Relaxed structures: NbWMo2

Biaxial strain was applied to NbWMo2 in the (001) plane. Positive strain is tensile. Indices refer to the conventional cell of the ordered crystal (P2/m). The atoms and the rest of the lattice relaxed, so that the only stress is the imposed one.

NbWMo2 (P2/m), relaxed in PBE (ABINIT):
{"group": "P2/m", "cell": {"a": 2.772, "b": 4.508, "c": 5.32, "beta": 99.74}, "sites": [["Mo", "2m", 0.2498, 0, 0.2476], ["Nb", "1f", 0, 0.5, 0.5], ["W", "1e", 0.5, 0.5, 0]]}

NbWMo2 (P2/m), relaxed in LDA (VASP):
{"group": "P2/m", "cell": {"a": 2.728, "b": 4.445, "c": 5.247, "beta": 99.71}, "sites": [["Mo", "2m", 0.2492, 0, 0.2469], ["Nb", "1f", 0, 0.5, 0.5], ["W", "1e", 0.5, 0.5, 0]]}

NbWMo2 (P2/m), relaxed in revTPSS (VASP):
{"group": "P2/m", "cell": {"a": 2.752, "b": 4.479, "c": 5.284, "beta": 99.74}, "sites": [["Mo", "2m", 0.2495, 0, 0.2477], ["Nb", "1f", 0, 0.5, 0.5], ["W", "1e", 0.5, 0.5, 0]]}

NbWMo2 (P2/m), -2% biaxial strain in the (001) plane, relaxed in PBE (ABINIT):
{"group": "P2/m", "cell": {"a": 2.716, "b": 4.417, "c": 5.42, "beta": 98.86}, "sites": [["Mo", "2m", 0.2489, 0, 0.2471], ["Nb", "1f", 0, 0.5, 0.5], ["W", "1e", 0.5, 0.5, 0]]}

NbWMo2 (P2/m), -2% biaxial strain in the (001) plane, relaxed in revTPSS (VASP):
{"group": "P2/m", "cell": {"a": 2.697, "b": 4.39, "c": 5.379, "beta": 98.95}, "sites": [["Mo", "2m", 0.2485, 0, 0.2473], ["Nb", "1f", 0, 0.5, 0.5], ["W", "1e", 0.5, 0.5, 0]]}

NbWMo2 (P2/m), -1% biaxial strain in the (001) plane, relaxed in PBE (ABINIT):
{"group": "P2/m", "cell": {"a": 2.744, "b": 4.462, "c": 5.368, "beta": 99.3}, "sites": [["Mo", "2m", 0.2493, 0, 0.2473], ["Nb", "1f", 0, 0.5, 0.5], ["W", "1e", 0.5, 0.5, 0]]}

NbWMo2 (P2/m), -1% biaxial strain in the (001) plane, relaxed in revTPSS (VASP):
{"group": "P2/m", "cell": {"a": 2.724, "b": 4.434, "c": 5.33, "beta": 99.34}, "sites": [["Mo", "2m", 0.249, 0, 0.2475], ["Nb", "1f", 0, 0.5, 0.5], ["W", "1e", 0.5, 0.5, 0]]}

NbWMo2 (P2/m), +1% biaxial strain in the (001) plane, relaxed in PBE (ABINIT):
{"group": "P2/m", "cell": {"a": 2.799, "b": 4.553, "c": 5.278, "beta": 100.16}, "sites": [["Mo", "2m", 0.2503, 0, 0.2478], ["Nb", "1f", 0, 0.5, 0.5], ["W", "1e", 0.5, 0.5, 0]]}

NbWMo2 (P2/m), +1% biaxial strain in the (001) plane, relaxed in revTPSS (VASP):
{"group": "P2/m", "cell": {"a": 2.779, "b": 4.524, "c": 5.243, "beta": 100.13}, "sites": [["Mo", "2m", 0.25, 0, 0.2479], ["Nb", "1f", 0, 0.5, 0.5], ["W", "1e", 0.5, 0.5, 0]]}

NbWMo2 (P2/m), +2% biaxial strain in the (001) plane, relaxed in PBE (ABINIT):
{"group": "P2/m", "cell": {"a": 2.827, "b": 4.598, "c": 5.238, "beta": 100.55}, "sites": [["Mo", "2m", 0.2508, 0, 0.248], ["Nb", "1f", 0, 0.5, 0.5], ["W", "1e", 0.5, 0.5, 0]]}

NbWMo2 (P2/m), +2% biaxial strain in the (001) plane, relaxed in LDA (VASP):
{"group": "P2/m", "cell": {"a": 2.783, "b": 4.534, "c": 5.163, "beta": 100.51}, "sites": [["Mo", "2m", 0.2501, 0, 0.2474], ["Nb", "1f", 0, 0.5, 0.5], ["W", "1e", 0.5, 0.5, 0]]}

NbWMo2 (P2/m), +2% biaxial strain in the (001) plane, relaxed in revTPSS (VASP):
{"group": "P2/m", "cell": {"a": 2.807, "b": 4.569, "c": 5.205, "beta": 100.47}, "sites": [["Mo", "2m", 0.2505, 0, 0.2481], ["Nb", "1f", 0, 0.5, 0.5], ["W", "1e", 0.5, 0.5, 0]]}

NbWMo2 (P2/m), +2% biaxial strain in the (001) plane, other dimensions held, relaxed in PBE (ABINIT):
{"group": "P2/m", "cell": {"a": 2.827, "b": 4.598, "c": 5.324, "beta": 99.93}, "sites": [["Mo", "2m", 0.2507, 0, 0.2475], ["Nb", "1f", 0, 0.5, 0.5], ["W", "1e", 0.5, 0.5, 0]]}

NbWMo2 (P2/m), +2% biaxial strain in the (001) plane, other dimensions held, relaxed in revTPSS (VASP):
{"group": "P2/m", "cell": {"a": 2.807, "b": 4.569, "c": 5.287, "beta": 99.92}, "sites": [["Mo", "2m", 0.2504, 0, 0.2476], ["Nb", "1f", 0, 0.5, 0.5], ["W", "1e", 0.5, 0.5, 0]]}
